BaSrB2Se5 (P1)

BaSrB2Se5 was derived from Sr2B2S5 (P1) by replacing 50% of the Sr by Ba in an ordered pattern, then replacing S by Se.

Structure relaxed by r2SCAN in our DFT code. Also run on that structure: the hybrid HSE06 (our DFT code). Relaxed separately: PBEsol (our DFT code) and the machine-learned potential MACE-MPA-0.

Computing times, on virtual CPUs of a shared Intel Xeon server
Method | k-points | One run
r2SCAN (our DFT code) | 5×5×3 | 4.2 min on 1 CPU
PBEsol (our DFT code) | 5×5×3 | 2.6 min on 1 CPU
r2SCAN+D4 (our DFT code) | 5×5×3 | 2.2 min on 1 CPU
RS-DDH (VASP) | 3×3×2 | not given
HSE06 (our DFT code) | 3×3×2 | 2 min on 1 CPU
MACE-MPA-0 | n/a | under 1 s on 1 CPU
One run is the wall time to compute the 9-atom cell from scratch, at fixed geometry with those k-points, plus any analysis of its bands, orbitals and charges, which differs between methods. One run of RS-DDH (VASP) leaves out the run for its permittivity.

Triclinic, P1 (No. 1), with a = 5.855 Å, b = 6.542 Å, c = 8.452 Å, α = 105.3°, β = 98.2°, γ = 113.3°
B (0.377, 0.308, 0.591), (0.685, 0.327, 0.987)
Se (0.607, 0.622, 0.601), (0.045, 0.541, 0.024), (0.055, 0.100, 0.414), (0.401, 0.159, 0.767), (0.570, 0.198, 0.158)
Ba (0.959, 0.988, 0.991)
Sr (0.070, 0.613, 0.427)

Ba has 1 B at 3.21 and 7 Se at 3.21 to 3.43 Å; Sr has 7 Se at 3.11 to 3.51 Å.

Property | r2SCAN | HSE06 | PBEsol | MACE-MPA-0
Band gap (eV) | 2.39 | 2.93 | 1.89 | n/a
Formation energy (eV/atom) | −1.113 | n/a | −0.910 | −0.950
Volume per atom (Å³) | 30.60 | n/a | 29.26 | 30.71
Mean static permittivity | 8.4 | n/a | 9.0 | n/a
Bulk modulus (GPa) | n/a | n/a | 16 | 18
Harmonic-mean hole mass (m_e) | 0.86 | n/a | 0.76 | n/a
Long-wavelength refractive index | 2.09 | n/a | 2.25 | n/a
Shear modulus (GPa) | n/a | n/a | 7 | 8

In r2SCAN the gap is nearly direct; the valence edge is mainly Se p; the conduction edge is mainly B p and Se p.

At 0 K, r2SCAN finds no imaginary vibration at the zone centre.